Monoclinic Mg6CrWN8 from first principles

Mg6CrWN8 was built from Mg3MoN4 (C2/m) by replacing Mo by Cr, then replacing 50% of the Cr by W in an ordered pattern.

We optimised the atoms and lattice with plane-wave HSE06 in VASP, keeping the symmetry. For comparison we relaxed it with r2SCAN (VASP) and the machine-learned potential PET-OMat-S+D3(BJ).

Computing times, on virtual CPUs of a shared Intel Xeon server
Method | k-points | One run
HSE06 (VASP) | 3×3×3 | 11 min on 16 CPUs
r2SCAN (VASP) | 5×5×4 | 4.3 min on 2 CPUs
TPSS (VASP) | 5×5×4 | 8.4 min on 1 CPU
mTASK (VASP) | 5×5×4 | 26 min on 1 CPU
B3PW91 (VASP) | 3×3×3 | 6.2 min on 8 CPUs
PET-OMat-S+D3(BJ) | n/a | under 1 s on 1 CPU
One run is the wall time to compute the 16-atom cell from scratch, at fixed geometry with those k-points, plus any analysis of its bands, orbitals and charges, which differs between methods. Semilocal runs correct the energies, forces and stresses of HSE06 (VASP) for a coarse k-mesh, and a single run's time leaves them out.

The properties listed below are for a state with no moment on Cr. Spin-orbit coupling is left out of the properties listed below, though the crystal holds W. The HSE06 k-mesh is coarse, which can put its gap about 0.05 eV off.

The crystal is monoclinic (Cm). Its primitive cell in POSCAR format:
Mg6CrWN8
1.0
4.6157 -3.529 -0.026
4.6157 3.529 -0.026
-0.1035 0 5.8609
N Mg W Cr
8 6 1 1
Direct
0.121 0.121 0.6964
0.8773 0.8773 0.313
0.3389 0.3389 0.364
0.6495 0.6495 0.6067
0.8318 0.4212 0.1874
0.1536 0.6039 0.8212
0.6039 0.1536 0.8212
0.4212 0.8318 0.1874
0.1102 0.1102 0.3205
0.887 0.887 0.6755
0.8376 0.3901 0.8287
0.1558 0.6153 0.1761
0.6153 0.1558 0.1761
0.3901 0.8376 0.8287
0.3231 0.3231 0.6739
0.6836 0.6836 0.3231

Property | Method and value
Band gap (eV) | HSE06 gives 2.73, r2SCAN gives 1.65
Formation energy (eV/atom) | HSE06 gives −0.755, r2SCAN gives −0.967, PET-OMat-S+D3(BJ) gives −0.916
Volume per atom (Å³) | HSE06 gives 11.93, r2SCAN gives 11.94, PET-OMat-S+D3(BJ) gives 11.89
Bulk modulus (GPa) | PET-OMat-S+D3(BJ) gives 121

In HSE06 the gap is indirect.

At 0 K, PET-OMat-S+D3(BJ) finds no imaginary vibration at the zone centre. Its HSE06 energy of mixing from Mg3CrN4 and Mg3WN4 in the C2/m structure is +11 meV/atom.